Relaxed structures: TaNbP2

Biaxial strain was applied to TaNbP2 in the (010) plane. Positive strain is tensile. Indices refer to the conventional cell of the ordered crystal (Pmm2). On the tetragonal axes of the simpler crystal in which Nb and Ta aren't told apart, (010) is of the type {100}. The atoms and the rest of the lattice relaxed, so that the only stress is the imposed one.

TaNbP2 (Pmm2), relaxed in optPBE-vdW (VASP):
{"group": "Pmm2", "cell": {"a": 3.355, "b": 3.356, "c": 11.484}, "sites": [["Nb", "1a", 0, 0, 0.5], ["Nb", "1b", 0, 0.5, 0.2497], ["P", "1a", 0, 0, 0.9174], ["P", "1b", 0, 0.5, 0.6674], ["P", "1c", 0.5, 0, 0.1671], ["P", "1d", 0.5, 0.5, 0.4171], ["Ta", "1c", 0.5, 0, 0.7506], ["Ta", "1d", 0.5, 0.5, 0.0003]]}

TaNbP2 (Pmm2), relaxed in LDA (VASP):
{"group": "Pmm2", "cell": {"a": 3.307, "b": 3.308, "c": 11.257}, "sites": [["Nb", "1a", 0, 0, 0.5001], ["Nb", "1b", 0, 0.5, 0.2491], ["P", "1a", 0, 0, 0.9176], ["P", "1b", 0, 0.5, 0.6684], ["P", "1c", 0.5, 0, 0.1665], ["P", "1d", 0.5, 0.5, 0.4173], ["Ta", "1c", 0.5, 0, 0.7508], ["Ta", "1d", 0.5, 0.5, 0.9997]]}

TaNbP2 (Pmm2), relaxed in r2SCAN+rVV10+SOC (our DFT code):
{"group": "Pmm2", "cell": {"a": 3.325, "b": 3.325, "c": 11.39}, "sites": [["Nb", "1a", 0, 0, 0.5005], ["Nb", "1b", 0, 0.5, 0.2494], ["P", "1a", 0, 0, 0.9173], ["P", "1b", 0, 0.5, 0.668], ["P", "1c", 0.5, 0, 0.1663], ["P", "1d", 0.5, 0.5, 0.4171], ["Ta", "1c", 0.5, 0, 0.751], ["Ta", "1d", 0.5, 0.5, 0.9999]]}

TaNbP2 (Pmm2), relaxed in HSE06 (our DFT code):
{"group": "Pmm2", "cell": {"a": 3.318, "b": 3.318, "c": 11.35}, "sites": [["Nb", "1a", 0, 0, 0.4999], ["Nb", "1b", 0, 0.5, 0.2498], ["P", "1a", 0, 0, 0.9174], ["P", "1b", 0, 0.5, 0.6671], ["P", "1c", 0.5, 0, 0.1674], ["P", "1d", 0.5, 0.5, 0.4171], ["Ta", "1c", 0.5, 0, 0.7505], ["Ta", "1d", 0.5, 0.5, 0.0004]]}

TaNbP2 (Pmm2), relaxed in HSE12s (our DFT code):
{"group": "Pmm2", "cell": {"a": 3.314, "b": 3.314, "c": 11.339}, "sites": [["Nb", "1a", 0, 0, 0.4999], ["Nb", "1b", 0, 0.5, 0.2499], ["P", "1a", 0, 0, 0.9173], ["P", "1b", 0, 0.5, 0.667], ["P", "1c", 0.5, 0, 0.1674], ["P", "1d", 0.5, 0.5, 0.4171], ["Ta", "1c", 0.5, 0, 0.7505], ["Ta", "1d", 0.5, 0.5, 0.0005]]}

TaNbP2 (Pmm2), -1.5% biaxial strain in the (010) plane, relaxed in optPBE-vdW (VASP):
{"group": "Pmm2", "cell": {"a": 3.305, "b": 3.398, "c": 11.312}, "sites": [["Nb", "1a", 0, 0, 0.5001], ["Nb", "1b", 0, 0.5, 0.2489], ["P", "1a", 0, 0, 0.9181], ["P", "1b", 0, 0.5, 0.6672], ["P", "1c", 0.5, 0, 0.1671], ["P", "1d", 0.5, 0.5, 0.4179], ["Ta", "1c", 0.5, 0, 0.7497], ["Ta", "1d", 0.5, 0.5, 0.0004]]}

TaNbP2 (Pmm2), -1.5% biaxial strain in the (010) plane, relaxed in r2SCAN+rVV10+SOC (our DFT code):
{"group": "Pmm2", "cell": {"a": 3.275, "b": 3.367, "c": 11.219}, "sites": [["Nb", "1a", 0, 0, 0.5006], ["Nb", "1b", 0, 0.5, 0.2487], ["P", "1a", 0, 0, 0.918], ["P", "1b", 0, 0.5, 0.6678], ["P", "1c", 0.5, 0, 0.1664], ["P", "1d", 0.5, 0.5, 0.4179], ["Ta", "1c", 0.5, 0, 0.7501], ["Ta", "1d", 0.5, 0.5, 0]]}

TaNbP2 (Pmm2), -1.5% biaxial strain in the (010) plane, relaxed in HSE06 (our DFT code):
{"group": "Pmm2", "cell": {"a": 3.268, "b": 3.359, "c": 11.18}, "sites": [["Nb", "1a", 0, 0, 0.4999], ["Nb", "1b", 0, 0.5, 0.2492], ["P", "1a", 0, 0, 0.9181], ["P", "1b", 0, 0.5, 0.6669], ["P", "1c", 0.5, 0, 0.1673], ["P", "1d", 0.5, 0.5, 0.4179], ["Ta", "1c", 0.5, 0, 0.7497], ["Ta", "1d", 0.5, 0.5, 0.0005]]}

TaNbP2 (Pmm2), -1.5% biaxial strain in the (010) plane, relaxed in HSE12s (our DFT code):
{"group": "Pmm2", "cell": {"a": 3.264, "b": 3.354, "c": 11.17}, "sites": [["Nb", "1a", 0, 0, 0.5], ["Nb", "1b", 0, 0.5, 0.2493], ["P", "1a", 0, 0, 0.918], ["P", "1b", 0, 0.5, 0.6667], ["P", "1c", 0.5, 0, 0.1674], ["P", "1d", 0.5, 0.5, 0.4179], ["Ta", "1c", 0.5, 0, 0.7497], ["Ta", "1d", 0.5, 0.5, 0.0005]]}

TaNbP2 (Pmm2), -0.75% biaxial strain in the (010) plane, relaxed in r2SCAN (our DFT code):
{"group": "Pmm2", "cell": {"a": 3.306, "b": 3.351, "c": 11.342}, "sites": [["Nb", "1a", 0, 0, 0.5005], ["Nb", "1b", 0, 0.5, 0.2491], ["P", "1a", 0, 0, 0.9176], ["P", "1b", 0, 0.5, 0.6678], ["P", "1c", 0.5, 0, 0.1664], ["P", "1d", 0.5, 0.5, 0.4174], ["Ta", "1c", 0.5, 0, 0.7506], ["Ta", "1d", 0.5, 0.5, 0.0001]]}

TaNbP2 (Pmm2), -0.75% biaxial strain in the (010) plane, relaxed in PBEsol (our DFT code):
{"group": "Pmm2", "cell": {"a": 3.289, "b": 3.336, "c": 11.203}, "sites": [["Nb", "1a", 0, 0, 0.4999], ["Nb", "1b", 0, 0.5, 0.249], ["P", "1a", 0, 0, 0.918], ["P", "1b", 0, 0.5, 0.6675], ["P", "1c", 0.5, 0, 0.1672], ["P", "1d", 0.5, 0.5, 0.4178], ["Ta", "1c", 0.5, 0, 0.75], ["Ta", "1d", 0.5, 0.5, 0.0001]]}

TaNbP2 (Pmm2), -0.75% biaxial strain in the (010) plane, relaxed in optPBE-vdW (VASP):
{"group": "Pmm2", "cell": {"a": 3.33, "b": 3.377, "c": 11.398}, "sites": [["Nb", "1a", 0, 0, 0.5001], ["Nb", "1b", 0, 0.5, 0.2493], ["P", "1a", 0, 0, 0.9177], ["P", "1b", 0, 0.5, 0.6673], ["P", "1c", 0.5, 0, 0.1671], ["P", "1d", 0.5, 0.5, 0.4175], ["Ta", "1c", 0.5, 0, 0.7502], ["Ta", "1d", 0.5, 0.5, 0.0004]]}

TaNbP2 (Pmm2), -0.75% biaxial strain in the (010) plane, relaxed in r2SCAN+rVV10+SOC (our DFT code):
{"group": "Pmm2", "cell": {"a": 3.3, "b": 3.346, "c": 11.305}, "sites": [["Nb", "1a", 0, 0, 0.5005], ["Nb", "1b", 0, 0.5, 0.249], ["P", "1a", 0, 0, 0.9177], ["P", "1b", 0, 0.5, 0.6679], ["P", "1c", 0.5, 0, 0.1664], ["P", "1d", 0.5, 0.5, 0.4175], ["Ta", "1c", 0.5, 0, 0.7506], ["Ta", "1d", 0.5, 0.5, 0]]}

TaNbP2 (Pmm2), -0.75% biaxial strain in the (010) plane, relaxed in HSE06 (our DFT code):
{"group": "Pmm2", "cell": {"a": 3.293, "b": 3.338, "c": 11.266}, "sites": [["Nb", "1a", 0, 0, 0.4999], ["Nb", "1b", 0, 0.5, 0.2496], ["P", "1a", 0, 0, 0.9177], ["P", "1b", 0, 0.5, 0.6669], ["P", "1c", 0.5, 0, 0.1674], ["P", "1d", 0.5, 0.5, 0.4175], ["Ta", "1c", 0.5, 0, 0.75], ["Ta", "1d", 0.5, 0.5, 0.0005]]}

TaNbP2 (Pmm2), -0.75% biaxial strain in the (010) plane, relaxed in HSE12s (our DFT code):
{"group": "Pmm2", "cell": {"a": 3.289, "b": 3.334, "c": 11.255}, "sites": [["Nb", "1a", 0, 0, 0.4999], ["Nb", "1b", 0, 0.5, 0.2496], ["P", "1a", 0, 0, 0.9177], ["P", "1b", 0, 0.5, 0.6668], ["P", "1c", 0.5, 0, 0.1674], ["P", "1d", 0.5, 0.5, 0.4175], ["Ta", "1c", 0.5, 0, 0.75], ["Ta", "1d", 0.5, 0.5, 0.0005]]}

TaNbP2 (Pmm2), +0.75% biaxial strain in the (010) plane, relaxed in r2SCAN (our DFT code):
{"group": "Pmm2", "cell": {"a": 3.311, "b": 3.356, "c": 11.513}, "sites": [["Nb", "1a", 0, 0, 0.4996], ["Nb", "1c", 0.5, 0, 0.7502], ["P", "1a", 0, 0, 0.083], ["P", "1b", 0, 0.5, 0.8337], ["P", "1c", 0.5, 0, 0.332], ["P", "1d", 0.5, 0.5, 0.5833], ["Ta", "1b", 0, 0.5, 0.2485], ["Ta", "1d", 0.5, 0.5, 0.0001]]}

TaNbP2 (Pmm2), +0.75% biaxial strain in the (010) plane, relaxed in PBEsol (our DFT code):
{"group": "Pmm2", "cell": {"a": 3.294, "b": 3.339, "c": 11.372}, "sites": [["Nb", "1a", 0, 0, 0.5001], ["Nb", "1c", 0.5, 0, 0.7502], ["P", "1a", 0, 0, 0.0828], ["P", "1b", 0, 0.5, 0.8328], ["P", "1c", 0.5, 0, 0.3323], ["P", "1d", 0.5, 0.5, 0.5831], ["Ta", "1b", 0, 0.5, 0.2491], ["Ta", "1d", 0.5, 0.5, 0.0001]]}

TaNbP2 (Pmm2), +0.75% biaxial strain in the (010) plane, relaxed in optPBE-vdW (VASP):
{"group": "Pmm2", "cell": {"a": 3.335, "b": 3.38, "c": 11.57}, "sites": [["Nb", "1a", 0, 0, 0.5], ["Nb", "1c", 0.5, 0, 0.75], ["P", "1a", 0, 0, 0.0829], ["P", "1b", 0, 0.5, 0.833], ["P", "1c", 0.5, 0, 0.3325], ["P", "1d", 0.5, 0.5, 0.5833], ["Ta", "1b", 0, 0.5, 0.2489], ["Ta", "1d", 0.5, 0.5, 0.9999]]}

TaNbP2 (Pmm2), +0.75% biaxial strain in the (010) plane, relaxed in r2SCAN+rVV10+SOC (our DFT code):
{"group": "Pmm2", "cell": {"a": 3.306, "b": 3.35, "c": 11.476}, "sites": [["Nb", "1a", 0, 0, 0.4995], ["Nb", "1c", 0.5, 0, 0.7503], ["P", "1a", 0, 0, 0.083], ["P", "1b", 0, 0.5, 0.8337], ["P", "1c", 0.5, 0, 0.3319], ["P", "1d", 0.5, 0.5, 0.5833], ["Ta", "1b", 0, 0.5, 0.2485], ["Ta", "1d", 0.5, 0.5, 0.0002]]}

TaNbP2 (Pmm2), +0.75% biaxial strain in the (010) plane, relaxed in HSE06 (our DFT code):
{"group": "Pmm2", "cell": {"a": 3.298, "b": 3.343, "c": 11.436}, "sites": [["Nb", "1a", 0, 0, 0.5001], ["Nb", "1c", 0.5, 0, 0.7499], ["P", "1a", 0, 0, 0.083], ["P", "1b", 0, 0.5, 0.8327], ["P", "1c", 0.5, 0, 0.3328], ["P", "1d", 0.5, 0.5, 0.5833], ["Ta", "1b", 0, 0.5, 0.2491], ["Ta", "1d", 0.5, 0.5, 0.9997]]}

TaNbP2 (Pmm2), +0.75% biaxial strain in the (010) plane, relaxed in HSE12s (our DFT code):
{"group": "Pmm2", "cell": {"a": 3.294, "b": 3.338, "c": 11.425}, "sites": [["Nb", "1a", 0, 0, 0.5001], ["Nb", "1c", 0.5, 0, 0.7498], ["P", "1a", 0, 0, 0.083], ["P", "1b", 0, 0.5, 0.8327], ["P", "1c", 0.5, 0, 0.3329], ["P", "1d", 0.5, 0.5, 0.5833], ["Ta", "1b", 0, 0.5, 0.2491], ["Ta", "1d", 0.5, 0.5, 0.9996]]}

TaNbP2 (Pmm2), +1.5% biaxial strain in the (010) plane, relaxed in r2SCAN (our DFT code):
{"group": "Pmm2", "cell": {"a": 3.292, "b": 3.381, "c": 11.599}, "sites": [["Nb", "1a", 0, 0, 0.4996], ["Nb", "1c", 0.5, 0, 0.75], ["P", "1a", 0, 0, 0.0833], ["P", "1b", 0, 0.5, 0.8338], ["P", "1c", 0.5, 0, 0.3319], ["P", "1d", 0.5, 0.5, 0.5836], ["Ta", "1b", 0, 0.5, 0.2481], ["Ta", "1d", 0.5, 0.5, 0.0002]]}

TaNbP2 (Pmm2), +1.5% biaxial strain in the (010) plane, relaxed in PBEsol (our DFT code):
{"group": "Pmm2", "cell": {"a": 3.273, "b": 3.364, "c": 11.457}, "sites": [["Nb", "1a", 0, 0, 0.5001], ["Nb", "1c", 0.5, 0, 0.7498], ["P", "1a", 0, 0, 0.0832], ["P", "1b", 0, 0.5, 0.8328], ["P", "1c", 0.5, 0, 0.3322], ["P", "1d", 0.5, 0.5, 0.5835], ["Ta", "1b", 0, 0.5, 0.2486], ["Ta", "1d", 0.5, 0.5, 0.0002]]}

TaNbP2 (Pmm2), +1.5% biaxial strain in the (010) plane, relaxed in optPBE-vdW (VASP):
{"group": "Pmm2", "cell": {"a": 3.316, "b": 3.406, "c": 11.656}, "sites": [["Nb", "1a", 0, 0, 0.5], ["Nb", "1c", 0.5, 0, 0.7497], ["P", "1a", 0, 0, 0.0832], ["P", "1b", 0, 0.5, 0.8331], ["P", "1c", 0.5, 0, 0.3324], ["P", "1d", 0.5, 0.5, 0.5836], ["Ta", "1b", 0, 0.5, 0.2485], ["Ta", "1d", 0.5, 0.5, 0]]}

TaNbP2 (Pmm2), +1.5% biaxial strain in the (010) plane, relaxed in LDA (VASP):
{"group": "Pmm2", "cell": {"a": 3.266, "b": 3.357, "c": 11.425}, "sites": [["Nb", "1a", 0, 0, 0.4999], ["Nb", "1c", 0.5, 0, 0.7501], ["P", "1a", 0, 0, 0.0831], ["P", "1b", 0, 0.5, 0.8335], ["P", "1c", 0.5, 0, 0.3314], ["P", "1d", 0.5, 0.5, 0.5835], ["Ta", "1b", 0, 0.5, 0.2483], ["Ta", "1d", 0.5, 0.5, 0.0006]]}

TaNbP2 (Pmm2), +1.5% biaxial strain in the (010) plane, relaxed in r2SCAN+rVV10+SOC (our DFT code):
{"group": "Pmm2", "cell": {"a": 3.287, "b": 3.375, "c": 11.561}, "sites": [["Nb", "1a", 0, 0, 0.4996], ["Nb", "1c", 0.5, 0, 0.75], ["P", "1a", 0, 0, 0.0833], ["P", "1b", 0, 0.5, 0.8338], ["P", "1c", 0.5, 0, 0.3318], ["P", "1d", 0.5, 0.5, 0.5836], ["Ta", "1b", 0, 0.5, 0.2481], ["Ta", "1d", 0.5, 0.5, 0.0004]]}

TaNbP2 (Pmm2), +1.5% biaxial strain in the (010) plane, relaxed in HSE06 (our DFT code):
{"group": "Pmm2", "cell": {"a": 3.278, "b": 3.367, "c": 11.521}, "sites": [["Nb", "1a", 0, 0, 0.5001], ["Nb", "1c", 0.5, 0, 0.7496], ["P", "1a", 0, 0, 0.0832], ["P", "1b", 0, 0.5, 0.8328], ["P", "1c", 0.5, 0, 0.3327], ["P", "1d", 0.5, 0.5, 0.5836], ["Ta", "1b", 0, 0.5, 0.2487], ["Ta", "1d", 0.5, 0.5, 0.9998]]}

TaNbP2 (Pmm2), +1.5% biaxial strain in the (010) plane, relaxed in HSE12s (our DFT code):
{"group": "Pmm2", "cell": {"a": 3.275, "b": 3.363, "c": 11.51}, "sites": [["Nb", "1a", 0, 0, 0.5001], ["Nb", "1c", 0.5, 0, 0.7495], ["P", "1a", 0, 0, 0.0833], ["P", "1b", 0, 0.5, 0.8327], ["P", "1c", 0.5, 0, 0.3328], ["P", "1d", 0.5, 0.5, 0.5837], ["Ta", "1b", 0, 0.5, 0.2487], ["Ta", "1d", 0.5, 0.5, 0.9998]]}

TaNbP2 (Pmm2), +1.5% biaxial strain in the (010) plane, other dimensions held, relaxed in r2SCAN (our DFT code):
{"group": "Pmm2", "cell": {"a": 3.331, "b": 3.381, "c": 11.599}, "sites": [["Nb", "1a", 0, 0, 0.4995], ["Nb", "1c", 0.5, 0, 0.7503], ["P", "1a", 0, 0, 0.083], ["P", "1b", 0, 0.5, 0.8339], ["P", "1c", 0.5, 0, 0.3319], ["P", "1d", 0.5, 0.5, 0.5834], ["Ta", "1b", 0, 0.5, 0.2484], ["Ta", "1d", 0.5, 0.5, 0.0001]]}

TaNbP2 (Pmm2), +1.5% biaxial strain in the (010) plane, other dimensions held, relaxed in PBEsol (our DFT code):
{"group": "Pmm2", "cell": {"a": 3.315, "b": 3.364, "c": 11.457}, "sites": [["Nb", "1a", 0, 0, 0.5], ["Nb", "1c", 0.5, 0, 0.7502], ["P", "1a", 0, 0, 0.0829], ["P", "1b", 0, 0.5, 0.833], ["P", "1c", 0.5, 0, 0.3322], ["P", "1d", 0.5, 0.5, 0.5832], ["Ta", "1b", 0, 0.5, 0.2489], ["Ta", "1d", 0.5, 0.5, 0.0001]]}

TaNbP2 (Pmm2), +1.5% biaxial strain in the (010) plane, other dimensions held, relaxed in optPBE-vdW (VASP):
{"group": "Pmm2", "cell": {"a": 3.356, "b": 3.406, "c": 11.656}, "sites": [["Nb", "1a", 0, 0, 0.4999], ["Nb", "1c", 0.5, 0, 0.75], ["P", "1a", 0, 0, 0.0829], ["P", "1b", 0, 0.5, 0.8332], ["P", "1c", 0.5, 0, 0.3324], ["P", "1d", 0.5, 0.5, 0.5833], ["Ta", "1b", 0, 0.5, 0.2488], ["Ta", "1d", 0.5, 0.5, 0.9999]]}

TaNbP2 (Pmm2), +1.5% biaxial strain in the (010) plane, other dimensions held, relaxed in r2SCAN+rVV10+SOC (our DFT code):
{"group": "Pmm2", "cell": {"a": 3.325, "b": 3.375, "c": 11.561}, "sites": [["Nb", "1a", 0, 0, 0.4995], ["Nb", "1c", 0.5, 0, 0.7503], ["P", "1a", 0, 0, 0.083], ["P", "1b", 0, 0.5, 0.8339], ["P", "1c", 0.5, 0, 0.3318], ["P", "1d", 0.5, 0.5, "7/12"], ["Ta", "1b", 0, 0.5, 0.2484], ["Ta", "1d", 0.5, 0.5, 0.0003]]}

TaNbP2 (Pmm2), +1.5% biaxial strain in the (010) plane, other dimensions held, relaxed in HSE06 (our DFT code):
{"group": "Pmm2", "cell": {"a": 3.318, "b": 3.367, "c": 11.521}, "sites": [["Nb", "1a", 0, 0, 0.5], ["Nb", "1c", 0.5, 0, 0.7499], ["P", "1a", 0, 0, 0.083], ["P", "1b", 0, 0.5, 0.8329], ["P", "1c", 0.5, 0, 0.3327], ["P", "1d", 0.5, 0.5, 0.5833], ["Ta", "1b", 0, 0.5, 0.249], ["Ta", "1d", 0.5, 0.5, 0.9997]]}

TaNbP2 (Pmm2), +1.5% biaxial strain in the (010) plane, other dimensions held, relaxed in HSE12s (our DFT code):
{"group": "Pmm2", "cell": {"a": 3.314, "b": 3.363, "c": 11.51}, "sites": [["Nb", "1a", 0, 0, 0.5], ["Nb", "1c", 0.5, 0, 0.7498], ["P", "1a", 0, 0, 0.083], ["P", "1b", 0, 0.5, 0.8328], ["P", "1c", 0.5, 0, 0.3328], ["P", "1d", 0.5, 0.5, 0.5834], ["Ta", "1b", 0, 0.5, 0.249], ["Ta", "1d", 0.5, 0.5, 0.9997]]}
